Relaxed structures: Mn5O8

One point defect at a time was put into Mn5O8: Mn vacancy (site 1 of 3); Mn vacancy (site 2 of 3). The perfect cell has 26 atoms. Its lattice was held, and the atoms relaxed.

Mn5O8 (R-3m), spin-polarized, relaxed in r2SCAN:
{"group": "R-3m", "cell": {"a": 5.792, "c": 15.191}, "sites": [["Mn", "3a", 0, 0, 0], ["Mn", "3b", 0, 0, 0.5], ["Mn", "9d", 0, 0.5, 0.5], ["O", "6c", 0, 0, 0.2298], ["O", "18h", 0.026, 0.513, 0.7651]]}

A neutral Mn vacancy (site 1 of 3) in Mn5O8 (R-3m), 26-atom cell, spin-polarized, relaxed in r2SCAN:
{"group": "R-3m", "cell": {"a": 5.792, "c": 30.382}, "sites": [["Mn", "3b", 0, 0, 0.5], ["Mn", "6c", 0, 0, 0.2456], ["Mn", "18h", 0.0036, 0.5018, 0.75], ["O", "6c", 0, 0, 0.1159], ["O", "6c", 0, 0, 0.3864], ["O", "18h", 0.009, 0.5045, 0.6122], ["O", "18h", 0.0265, 0.5132, 0.1193]]}

A neutral Mn vacancy (site 1 of 3) in Mn5O8 (R-3m), 26-atom cell, spin-polarized, relaxed in PBEsol:
{"group": "R-3m", "cell": {"a": 5.691, "c": 28.43}, "sites": [["Mn", "3b", 0, 0, 0.5], ["Mn", "6c", 0, 0, 0.25], ["Mn", "18h", 0.0024, 0.5012, 0.7458], ["O", "6c", 0, 0, 0.1133], ["O", "6c", 0, 0, 0.3801], ["O", "18h", 0.006, 0.503, 0.3813], ["O", "18h", 0.0144, 0.5072, 0.1173]]}

A neutral Mn vacancy (site 2 of 3) in Mn5O8 (R-3m), 26-atom cell, spin-polarized, relaxed in r2SCAN:
{"group": "R-3m", "cell": {"a": 5.792, "c": 30.382}, "sites": [["Mn", "3a", 0, 0, 0], ["Mn", "6c", 0, 0, 0.2459], ["Mn", "9d", 0, 0.5, 0.5], ["Mn", "9e", 0, 0.5, 0], ["O", "6c", 0, 0, 0.135], ["O", "6c", 0, 0, 0.3645], ["O", "18h", 0.028, 0.514, 0.3679], ["O", "18h", 0.0403, 0.5201, 0.8691]]}

A neutral Mn vacancy (site 2 of 3) in Mn5O8 (R-3m), 26-atom cell, spin-polarized, relaxed in PBEsol:
{"group": "R-3m", "cell": {"a": 5.691, "c": 28.43}, "sites": [["Mn", "3b", 0, 0, 0.5], ["Mn", "6c", 0, 0, 0.2518], ["Mn", "9d", 0, 0.5, 0.5], ["Mn", "9e", 0, 0.5, 0], ["O", "6c", 0, 0, 0.1334], ["O", "6c", 0, 0, 0.367], ["O", "18h", 0.0284, 0.5142, 0.8717], ["O", "18h", 0.0402, 0.5201, 0.3724]]}
